Computed properties of Sr3ZrMoO7 (I4mm)

This crystal was built from Sr3TiMoO7 (I4mm; itself made from Sr3Ti2O7 by substitution) by replacing Ti by Zr.

We optimised the atoms and lattice with plane-wave PBE in VASP, keeping the symmetry. We then ran r2SCAN (VASP) and WC (Quantum ESPRESSO) on the result. For comparison we relaxed it with the machine-learned potential MACE-MPA-0.

Computing times, on virtual CPUs of a shared server
Method | k-points | One run
PBE (VASP) | 8×8×8 | not given
WC (Quantum ESPRESSO) | 8×8×8 | 4 min on 12 CPUs
r2SCAN (VASP) | 8×8×8 | not given
MACE-MPA-0 | n/a | under 1 s on 1 CPU
One run is the wall time to compute the 12-atom cell from scratch, at fixed geometry with those k-points, plus any analysis of its bands, orbitals and charges, which differs between methods.

A machine-learned potential finds that this structure, once disturbed, distorts and gains at least 23 meV per atom. The density of states is a broadened average over interpolated bands, and can be 20% or more from the value at the Fermi level itself. PBE often misses the gap of magnetic compounds like this one. The spins were started parallel, and another order may lie lower.

Property | Method and value
Formation energy (eV/atom) | PBE gives −2.808
Spin moment per atom (μB) | PBE gives 0.11, r2SCAN gives 0.14, WC gives 0.07
Volume per atom (Å³) | PBE gives 14.56, MACE-MPA-0 gives 14.91
Density of states within 0.4 eV of E_F (states/eV per atom) | PBE gives 0.21, r2SCAN gives 0.16, WC gives 0.25

It has no band gap in PBE, and the states at the Fermi level are mainly Mo d and O p. In Quantum ESPRESSO, PBE converged to another spin state.

At 0 K, MACE-MPA-0 finds a vibration that is very soft or unstable.

The crystal is tetragonal, I4mm (No. 107), with a = 4.083 Å, c = 20.960 Å. Its sites are O 4b (0, 1/2, 0.0972), 2a (0, 0, 0.1997), 2a (0, 0, 0.9975), 4b (0, 1/2, 0.4018), 2a (0, 0, 0.8037); Zr 2a (0, 0, 0.0992); Sr 2a (0, 0, 0.6882), 2a (0, 0, 0.4969), 2a (0, 0, 0.3162); Mo 2a (0, 0, 0.9006).